Relaxed structures: PbSi7C8

A uniaxial stress strained PbSi7C8 along [0001]. Positive strain is tensile. Indices refer to the conventional cell of the ordered crystal (P3m1). The atoms and the rest of the lattice relaxed, so that the only stress is the imposed one.

PbSi7C8 (P3m1), -0.75% uniaxial strain along [0001], relaxed in LDA (GPAW):
{"group": "P3m1", "cell": {"a": 3.138, "c": 20.532}, "sites": [["C", "1a", 0, 0, 0.1107], ["C", "1a", 0, 0, 0.5914], ["C", "1b", "1/3", "2/3", 0.3505], ["C", "1b", "1/3", "2/3", 0.7119], ["C", "1b", "1/3", "2/3", 0.9505], ["C", "1c", "2/3", "1/3", 0.2294], ["C", "1c", "2/3", "1/3", 0.4709], ["C", "1c", "2/3", "1/3", 0.833], ["Pb", "1a", 0, 0, 0.0013], ["Si", "1a", 0, 0, 0.5004], ["Si", "1b", "1/3", "2/3", 0.2592], ["Si", "1b", "1/3", "2/3", 0.6209], ["Si", "1b", "1/3", "2/3", 0.8622], ["Si", "1c", "2/3", "1/3", 0.1382], ["Si", "1c", "2/3", "1/3", 0.3799], ["Si", "1c", "2/3", "1/3", 0.7417]]}

PbSi7C8 (P3m1), +0.75% uniaxial strain along [0001], relaxed in LDA (GPAW):
{"group": "P3m1", "cell": {"a": 3.133, "c": 20.842}, "sites": [["C", "1a", 0, 0, 0.1108], ["C", "1a", 0, 0, 0.5912], ["C", "1b", "1/3", "2/3", 0.3504], ["C", "1b", "1/3", "2/3", 0.7116], ["C", "1b", "1/3", "2/3", 0.95], ["C", "1c", "2/3", "1/3", 0.2294], ["C", "1c", "2/3", "1/3", 0.4707], ["C", "1c", "2/3", "1/3", 0.8326], ["Pb", "1a", 0, 0, 0.0014], ["Si", "1a", 0, 0, 0.5006], ["Si", "1b", "1/3", "2/3", 0.2595], ["Si", "1b", "1/3", "2/3", 0.6211], ["Si", "1b", "1/3", "2/3", 0.8623], ["Si", "1c", "2/3", "1/3", 0.1386], ["Si", "1c", "2/3", "1/3", 0.3802], ["Si", "1c", "2/3", "1/3", 0.7417]]}

PbSi7C8 (P3m1), +1.5% uniaxial strain along [0001], relaxed in LDA (GPAW):
{"group": "P3m1", "cell": {"a": 3.13, "c": 20.998}, "sites": [["C", "1a", 0, 0, 0.1109], ["C", "1a", 0, 0, 0.5911], ["C", "1b", "1/3", "2/3", 0.3503], ["C", "1b", "1/3", "2/3", 0.7114], ["C", "1b", "1/3", "2/3", 0.9498], ["C", "1c", "2/3", "1/3", 0.2294], ["C", "1c", "2/3", "1/3", 0.4706], ["C", "1c", "2/3", "1/3", 0.8324], ["Pb", "1a", 0, 0, 0.0014], ["Si", "1a", 0, 0, 0.5007], ["Si", "1b", "1/3", "2/3", 0.2597], ["Si", "1b", "1/3", "2/3", 0.6211], ["Si", "1b", "1/3", "2/3", 0.8623], ["Si", "1c", "2/3", "1/3", 0.1388], ["Si", "1c", "2/3", "1/3", 0.3803], ["Si", "1c", "2/3", "1/3", 0.7417]]}

PbSi7C8 (P3m1), +1.5% uniaxial strain along [0001], other dimensions held, relaxed in LDA (GPAW):
{"group": "P3m1", "cell": {"a": 3.135, "c": 20.998}, "sites": [["C", "1a", 0, 0, 0.1109], ["C", "1a", 0, 0, 0.5911], ["C", "1b", "1/3", "2/3", 0.3503], ["C", "1b", "1/3", "2/3", 0.7115], ["C", "1b", "1/3", "2/3", 0.9498], ["C", "1c", "2/3", "1/3", 0.2294], ["C", "1c", "2/3", "1/3", 0.4706], ["C", "1c", "2/3", "1/3", 0.8325], ["Pb", "1a", 0, 0, 0.0013], ["Si", "1a", 0, 0, 0.5007], ["Si", "1b", "1/3", "2/3", 0.2596], ["Si", "1b", "1/3", "2/3", 0.6211], ["Si", "1b", "1/3", "2/3", 0.8623], ["Si", "1c", "2/3", "1/3", 0.1387], ["Si", "1c", "2/3", "1/3", 0.3803], ["Si", "1c", "2/3", "1/3", 0.7418]]}
